Trigonal Co3Pb2 from first principles

The starting structure is that of Fe3Sn2 (R-3m), with Sn replaced by Pb and Fe replaced by Co.

We optimised the atoms and lattice with plane-wave PBEsol in VASP, keeping the symmetry. We then ran MS2 (VASP) and LDA (GPAW) on the result. For comparison we relaxed it with the machine-learned potential PET-OMat-S.

Computing times, on virtual CPUs of a shared Intel Xeon server
Method | k-points | One run
PBEsol (VASP) | 7×7×7 | not given
LDA (GPAW) | 7×7×7 | 6.2 min on 8 CPUs
MS2 (VASP) | 7×7×7 | not given
PET-OMat-S | n/a | under 1 s on 1 CPU
One run is the wall time to compute the 10-atom cell from scratch, at fixed geometry with those k-points, plus any analysis of its bands, orbitals and charges, which differs between methods.

The density of states is a broadened average over interpolated bands, and can be 20% or more from the value at the Fermi level itself. The spins were started parallel, and another order may lie lower.

{"space_group": "R-3m (No. 166, hexagonal axes)", "abc_angstrom": [5.377, 5.377, 19.324], "angles": [90, 90, 120], "sites": [["Co", "18h", 0.0157, 0.5078, 0.1172], ["Pb", "6c", 0, 0, 0.1002], ["Pb", "6c", 0, 0, 0.3312]]}

Property | Method and value
Formation energy (eV/atom) | PBEsol gives 0.319, PET-OMat-S gives 0.348
Spin moment per atom (μB) | PBEsol gives 0.74, MS2 gives 0.91, LDA gives 0.67
Volume per atom (Å³) | PBEsol gives 16.13, PET-OMat-S gives 17.05
Bulk modulus (GPa) | PET-OMat-S gives 67
Density of states at E_F (states/eV per atom) | PBEsol gives 1.35, MS2 gives 0.43, LDA gives 1.48

It has no band gap in PBEsol, and the states at the Fermi level are mainly Co d. The force field EAM disagrees on the volume per atom, giving 18.27 Å³.

At 0 K, PET-OMat-S finds no imaginary vibration in a supercell of 80 atoms. In PBEsol it is unstable against its elements.